Computed properties of RuNiCuAl2 (I4mm)

RuNiCuAl2 was built from RuNiAgAl2 (I4mm; itself made from Ru2Al3 by substitution) by replacing Ag by Cu.

The geometry is from PBE (VASP, 500 eV cutoff) under symmetry constraints. Values from the machine-learned potential MACE-MPA-0 follow a separate relaxation.

Computing times, on virtual CPUs of a shared server
Method | k-points | One run
PBE (VASP) | 11×11×11 | 84 s on 1 CPU
MACE-MPA-0 | n/a | under 1 s on 1 CPU
One run is the wall time to compute the 5-atom cell from scratch, at fixed geometry with those k-points, plus any analysis of its bands, orbitals and charges, which differs between methods.

The density of states is a broadened average over interpolated bands, and can be 20% or more from the value at the Fermi level itself. The properties listed below are for a state with no moment on Ni.

Property | Method and value
Formation energy (eV/atom) | PBE gives −0.291, MACE-MPA-0 gives −0.292
Volume per atom (Å³) | PBE gives 13.12, MACE-MPA-0 gives 13.01
Bulk modulus (GPa) | MACE-MPA-0 gives 150
Density of states at E_F (states/eV per atom) | PBE gives 0.53

It has no band gap in PBE, and the states at the Fermi level are mainly Ru d and Ni d.

At 0 K, MACE-MPA-0 finds no imaginary vibration in a supercell of 80 atoms.

The crystal is tetragonal (I4mm). Its primitive cell in extended XYZ format, in Å:
5
Lattice="0 -3.1093 0 -3.1093 0 0 1.5547 -1.5547 -6.7854" pbc="T T T"
Al 0 -3.109 -2.611
Al -1.555 -1.555 -4.233
Ni 0 -3.109 -5.352
Ru -1.555 -1.555 -1.434
Cu -1.555 -1.555 -6.726